Relaxed structures: IrO2

A second layer was laid on a sheet of IrO2, in different stackings. The atoms and the in-plane lattice relaxed, and the threefold axis kept the layers from sliding.

A sheet of IrO2, relaxed in r2SCAN+D3(BJ) (VASP):
3
Lattice="3.124 0 0 -1.562 2.7055 0 0 0 14.9004" pbc="T T F"
O 0 1.804 6.544
Ir 0 0 7.45
O 1.562 0.902 8.357

A sheet of IrO2, relaxed in rev-vdW-DF2 (VASP):
3
Lattice="3.1403 0 0 -1.5702 2.7196 0 0 0 14.9004" pbc="T T F"
O 0 1.813 6.544
Ir 0 0 7.45
O 1.57 0.907 8.356

A sheet of IrO2, relaxed in LDA (SIESTA):
3
Lattice="3.0939 0 0 -1.547 2.6794 0 0 0 14.9004" pbc="T T F"
O 0 1.786 6.565
Ir 0 0 7.45
O 1.547 0.893 8.336

A sheet of IrO2, two layers, parallel, O over O, relaxed in r2SCAN+D3(BJ) (VASP):
6
Lattice="3.1249 0 0 -1.5624 2.7062 0 0 0 20.2584" pbc="T T F"
O 0 0 6.891
Ir 1.562 0.902 7.803
O 0 1.804 8.7
O 0 1.804 11.558
Ir 0 0 12.455
O 1.562 0.902 13.367

A sheet of IrO2, two layers, parallel, O over O, relaxed in rev-vdW-DF2 (VASP):
6
Lattice="3.1422 0 0 -1.5711 2.7213 0 0 0 20.2584" pbc="T T F"
O 0 0 6.908
Ir 1.571 0.907 7.819
O 0 1.814 8.715
O 0 1.814 11.543
Ir 0 0 12.439
O 1.571 0.907 13.351

A sheet of IrO2, two layers, parallel, O over O, relaxed in LDA (SIESTA):
6
Lattice="3.0966 0 0 -1.5483 2.6817 0 0 0 20.2584" pbc="T T F"
O 0 0 7.06
Ir 1.548 0.894 7.952
O 0 1.788 8.826
O 0 1.788 11.433
Ir 0 0 12.306
O 1.548 0.894 13.198

A sheet of IrO2, two layers, parallel, O over a deeper O, relaxed in r2SCAN+D3(BJ) (VASP):
6
Lattice="3.1256 0 0 -1.5628 2.7068 0 0 0 19.5584" pbc="T T F"
O 0 0 6.779
Ir 1.563 0.902 7.686
O 0 1.805 8.588
O 0 0 10.971
Ir 1.563 0.902 11.872
O 0 1.805 12.779

A sheet of IrO2, two layers, parallel, O over a deeper O, relaxed in rev-vdW-DF2 (VASP):
6
Lattice="3.1429 0 0 -1.5714 2.7218 0 0 0 19.5584" pbc="T T F"
O 0 0 6.782
Ir 1.571 0.907 7.687
O 0 1.815 8.589
O 0 0 10.969
Ir 1.571 0.907 11.871
O 0 1.815 12.776

A sheet of IrO2, two layers, parallel, O over a deeper O, relaxed in LDA (SIESTA):
6
Lattice="3.0983 0 0 -1.5492 2.6832 0 0 0 19.5584" pbc="T T F"
O 0 0 6.942
Ir 1.549 0.894 7.825
O 0 1.789 8.707
O 0 0 10.852
Ir 1.549 0.894 11.733
O 0 1.789 12.616

A sheet of IrO2, two layers, turned 180°, O over O, relaxed in r2SCAN+D3(BJ) (VASP):
6
Lattice="3.1253 0 0 -1.5626 2.7066 0 0 0 20.2584" pbc="T T F"
O 0 0 6.9
Ir 1.563 0.902 7.812
O 0 1.804 8.708
O 0 1.804 11.55
Ir 1.563 0.902 12.446
O 0 0 13.359

A sheet of IrO2, two layers, turned 180°, O over O, relaxed in rev-vdW-DF2 (VASP):
6
Lattice="3.1427 0 0 -1.5713 2.7216 0 0 0 20.2584" pbc="T T F"
O 0 0 6.914
Ir 1.571 0.907 7.826
O 0 1.814 8.72
O 0 1.814 11.538
Ir 1.571 0.907 12.433
O 0 0 13.344

A sheet of IrO2, two layers, turned 180°, O over O, relaxed in LDA (SIESTA):
6
Lattice="3.097 0 0 -1.5485 2.682 0 0 0 20.2584" pbc="T T F"
O 0 0 7.063
Ir 1.548 0.894 7.955
O 0 1.788 8.828
O 0 1.788 11.431
Ir 1.548 0.894 12.304
O 0 0 13.196

A sheet of IrO2, two layers, turned 180°, O over a deeper O, relaxed in r2SCAN+D3(BJ) (VASP):
6
Lattice="3.1272 0 0 -1.5636 2.7083 0 0 0 19.5584" pbc="T T F"
O 0 0 6.772
Ir 1.564 0.903 7.68
O 0 1.806 8.577
O 0 0 10.979
Ir 0 1.806 11.882
O 1.564 0.903 12.784

A sheet of IrO2, two layers, turned 180°, O over a deeper O, relaxed in rev-vdW-DF2 (VASP):
6
Lattice="3.1446 0 0 -1.5723 2.7233 0 0 0 19.5584" pbc="T T F"
O 0 0 6.769
Ir 1.572 0.908 7.676
O 0 1.816 8.572
O 0 0 10.984
Ir 0 1.816 11.887
O 1.572 0.908 12.787

A sheet of IrO2, two layers, turned 180°, O over a deeper O, relaxed in LDA (SIESTA):
6
Lattice="3.1031 0 0 -1.5516 2.6874 0 0 0 19.5584" pbc="T T F"
O 0 0 6.951
Ir 1.552 0.896 7.836
O 0 1.792 8.705
O 0 0 10.849
Ir 0 1.792 11.73
O 1.552 0.896 12.604
